Orthorhombic Fe2PtNiSi4 from first principles

Fe2PtNiSi4 was modelled from Co2PtNiSi4 (Amm2; itself made from NiSi by substitution) by replacing Co by Fe.

Method
We optimised the atoms and lattice with plane-wave r2SCAN in VASP, keeping the symmetry. For comparison we relaxed it with PBEsol (VASP) and the machine-learned potential PET-OMat-S.

Computing times, on virtual CPUs of a shared Intel Xeon server
Method | k-points | One run
r2SCAN (VASP) | 10×7×7 | 3.6 min on 8 CPUs
PBEsol (VASP) | 10×7×7 | 2.5 min on 2 CPUs
OFR2 (VASP) | 10×7×7 | 3.4 min on 4 CPUs
PET-OMat-S | n/a | under 1 s on 1 CPU
One run is the wall time to compute the 8-atom cell from scratch, at fixed geometry with those k-points, plus any analysis of its bands, orbitals and charges, which differs between methods.

r2SCAN tends to overstate a metal's moments. The density of states is a broadened average over interpolated bands, and can be 20% or more from the value at the Fermi level itself. Bulk Fe2PtNiSi4 was computed with parallel spins. At its relaxed geometry under PBEsol, the lower of two antiparallel starts ends about 15 meV per magnetic atom higher, and no other order was tried. That test may not hold for r2SCAN, which finds much larger moments.

Structure
The crystal is orthorhombic, Amm2 (No. 38), with a = 3.213 Å, b = 6.218 Å, c = 9.777 Å. Its sites are Si 2a (0, 0, 0.082), 4e (1/2, 0.236, 0.426), 2a (0, 0, 0.575); Fe 4e (1/2, 0.245, 0.165); Ni 2a (0, 0, 0.330); Pt 2a (0, 0, 0.831).

Properties
Property | r2SCAN | PBEsol | PET-OMat-S
Formation energy (eV/atom) | −0.293 | −0.492 | −0.388
Spin moment per atom (μB) | 0.36 | 0.28 | n/a
Volume per atom (Å³) | 12.21 | 12.04 | 12.37
Bulk modulus (GPa) | n/a | n/a | 178
Density of states at E_F (states/eV per atom) | 0.44 | 0.51 | n/a

It has no band gap in r2SCAN, and the states at the Fermi level are mainly Fe d.

Stability
At 0 K, PET-OMat-S finds no imaginary vibration in a supercell of 16 atoms.